Tetragonal Ba2PbPdO4 from first principles

Ba2PbPdO4 was derived from Ba3PtO4 (I4/mmm) by replacing Pt by Pd, then replacing 33.3% of the Ba by Pb in an ordered pattern.

Method
r2SCAN: meta-GGA DFT (VASP), gave the structure
PBEsol: plane-wave DFT (GPAW), relaxed for itself
MACE-MPA-0: machine-learned potential, relaxed for itself
TASK: meta-GGA DFT (VASP), at the r2SCAN geometry

Computing times, on virtual CPUs of a shared Intel Xeon server
Method | k-points | One run
r2SCAN (VASP) | 8×8×8 | not given
PBEsol (GPAW) | 8×8×8 | 3.1 min on 4 CPUs
TASK (VASP) | 8×8×8 | not given
mBJ (VASP) | 8×8×8 | not given
HSE06 (VASP) | 8×8×8 | not given
MACE-MPA-0 | n/a | under 1 s on 1 CPU
One run is the wall time to compute the 8-atom cell from scratch, at fixed geometry with those k-points, plus any analysis of its bands, orbitals and charges, which differs between methods. HSE06 (VASP) takes its exact exchange from every second k-point along each axis.

Optical values are for the mean permittivity over polarisations, from direct transitions, broadened by 0.1 eV or more, and lack excitons, local fields and phonons. They have a k-mesh of their own (12×12×12), which can leave them a few per cent off. In tests on known crystals, the index and extinction at 193 nm were typically 0.1 off, and at times 0.6. TASK is a meta-GGA for band gaps, whose exchange depends strongly on the kinetic energy density, with LDA correlation.

Structure
The crystal is tetragonal (I4/mmm). Its primitive cell in extended XYZ format, in Å:
8
Lattice="-3.121 3.121 3.5986 3.121 -3.121 3.5986 3.121 3.121 -3.5986" pbc="T T T"
O 1.672 1.672 0
O 1.449 1.449 3.599
O 1.449 -1.449 3.599
O -1.449 1.449 3.599
Pb 0 0 0
Ba 0 3.121 1.799
Ba 3.121 0 1.799
Pd 0 0 3.599

Ba has 8 O at 2.85 Å; Pd has 4 O at 2.05 Å; Pb has 4 O at 2.36 Å.

Stability
At 0 K, MACE-MPA-0 finds it unstable, with imaginary vibration at the zone centre (down to 43i cm⁻¹).

Properties
Property | r2SCAN | PBEsol | MACE-MPA-0 | TASK
Formation energy (eV/atom) | −1.917 | −1.722 | −1.754 | n/a
Volume per atom (Å³) | 17.53 | 17.22 | 18.19 | n/a
Reflectance at 589 nm (%) | 37.8 | 40.0 | n/a | 33.7
Refractive index at 589 nm | 3.62 | 3.50 | n/a | 3.52
Extinction coefficient at 193 nm | 0.91 | 0.93 | n/a | 0.69
Bulk modulus (GPa) | n/a | n/a | 76 | n/a

It has no band gap in r2SCAN. It has none in HSE06 either.